Relaxed structures: ZnSiAs2

In ZnSiAs2, one Si atom in 8 was replaced by Be, Ru or Ir. All runs used one cell of 32 atoms, in which the atoms and the lattice relaxed.

Be substituting for Si in ZnSiAs2 (I-42d), 1 in 8, relaxed in r2SCAN:
{"group": "I-4", "cell": {"a": 7.861, "c": 21.969}, "sites": [["As", "8g", 0.0049, 0.2566, 0.1865], ["As", "8g", 0.0056, 0.754, 0.4381], ["As", "8g", 0.0059, 0.7678, 0.9391], ["As", "8g", 0.0069, 0.2538, 0.688], ["Be", "2a", 0, 0, 0], ["Si", "2b", 0, 0, 0.5], ["Si", "2c", 0, 0.5, 0.25], ["Si", "2d", 0, 0.5, 0.75], ["Si", "8g", 0.2457, 0.7495, 0.8765], ["Zn", "4e", 0, 0, 0.2486], ["Zn", "4f", 0, 0.5, 0.5034], ["Zn", "8g", 0.2454, 0.2536, 0.8762]]}

Be substituting for Si in ZnSiAs2 (I-42d), 1 in 8, relaxed in PBEsol:
{"group": "I-4", "cell": {"a": 7.833, "c": 21.909}, "sites": [["As", "8g", 0.0034, 0.2556, 0.1862], ["As", "8g", 0.0044, 0.7524, 0.4383], ["As", "8g", 0.0048, 0.7684, 0.9398], ["As", "8g", 0.0064, 0.2527, 0.6879], ["Be", "2a", 0, 0, 0], ["Si", "2b", 0, 0, 0.5], ["Si", "2c", 0, 0.5, 0.25], ["Si", "2d", 0, 0.5, 0.75], ["Si", "8g", 0.2453, 0.7499, 0.8767], ["Zn", "4e", 0, 0, 0.2485], ["Zn", "4f", 0, 0.5, 0.504], ["Zn", "8g", 0.245, 0.2543, 0.8764]]}

Ru substituting for Si in ZnSiAs2 (I-42d), 1 in 8, relaxed in r2SCAN:
{"group": "I-4", "cell": {"a": 7.927, "c": 21.875}, "sites": [["As", "8g", 0.0044, 0.2551, 0.6881], ["As", "8g", 0.0068, 0.7582, 0.9372], ["As", "8g", 0.0069, 0.7561, 0.4377], ["As", "8g", 0.0071, 0.2573, 0.1872], ["Ru", "2a", 0, 0, 0], ["Si", "2b", 0, 0, 0.5], ["Si", "2c", 0, 0.5, 0.25], ["Si", "2d", 0, 0.5, 0.75], ["Si", "8g", 0.2478, 0.2497, 0.6255], ["Zn", "4e", 0, 0, 0.2487], ["Zn", "4f", 0, 0.5, 0.5006], ["Zn", "8g", 0.2489, 0.2504, 0.375]]}

Ru substituting for Si in ZnSiAs2 (I-42d), 1 in 8, relaxed in PBEsol:
{"group": "I-4", "cell": {"a": 7.9, "c": 21.811}, "sites": [["As", "8g", 0.0032, 0.2539, 0.6882], ["As", "8g", 0.0052, 0.7587, 0.9375], ["As", "8g", 0.006, 0.2563, 0.1871], ["As", "8g", 0.0062, 0.7548, 0.4378], ["Ru", "2a", 0, 0, 0], ["Si", "2b", 0, 0, 0.5], ["Si", "2c", 0, 0.5, 0.25], ["Si", "2d", 0, 0.5, 0.75], ["Si", "8g", 0.2477, 0.2503, 0.6253], ["Zn", "4e", 0, 0, 0.2486], ["Zn", "4f", 0, 0.5, 0.5008], ["Zn", "8g", 0.2485, 0.2502, 0.3751]]}

Ir substituting for Si in ZnSiAs2 (I-42d), 1 in 8, spin-polarized, relaxed in r2SCAN:
{"group": "I-4", "cell": {"a": 7.946, "c": 21.799}, "sites": [["As", "8g", 0.0045, 0.2551, 0.6883], ["As", "8g", 0.0055, 0.7556, 0.9378], ["As", "8g", 0.0069, 0.7565, 0.4377], ["As", "8g", 0.0078, 0.2572, 0.1869], ["Ir", "2a", 0, 0, 0], ["Si", "2b", 0, 0, 0.5], ["Si", "2c", 0, 0.5, 0.25], ["Si", "2d", 0, 0.5, 0.75], ["Si", "8g", 0.2471, 0.2504, 0.6249], ["Zn", "4e", 0, 0, 0.2485], ["Zn", "4f", 0, 0.5, 0.5001], ["Zn", "8g", 0.2485, 0.2502, 0.375]]}

Ir substituting for Si in ZnSiAs2 (I-42d), 1 in 8, spin-polarized, relaxed in PBEsol:
{"group": "I-4", "cell": {"a": 7.92, "c": 21.745}, "sites": [["As", "8g", 0.0033, 0.7563, 0.9378], ["As", "8g", 0.0036, 0.254, 0.6883], ["As", "8g", 0.0065, 0.7551, 0.4379], ["As", "8g", 0.0066, 0.2562, 0.1868], ["Ir", "2a", 0, 0, 0], ["Si", "2b", 0, 0, 0.5], ["Si", "2c", 0, 0.5, 0.25], ["Si", "2d", 0, 0.5, 0.75], ["Si", "8g", 0.2471, 0.2512, 0.6248], ["Zn", "4e", 0, 0, 0.2484], ["Zn", "4f", 0, 0.5, 0.5006], ["Zn", "8g", 0.2474, 0.2499, 0.3749]]}
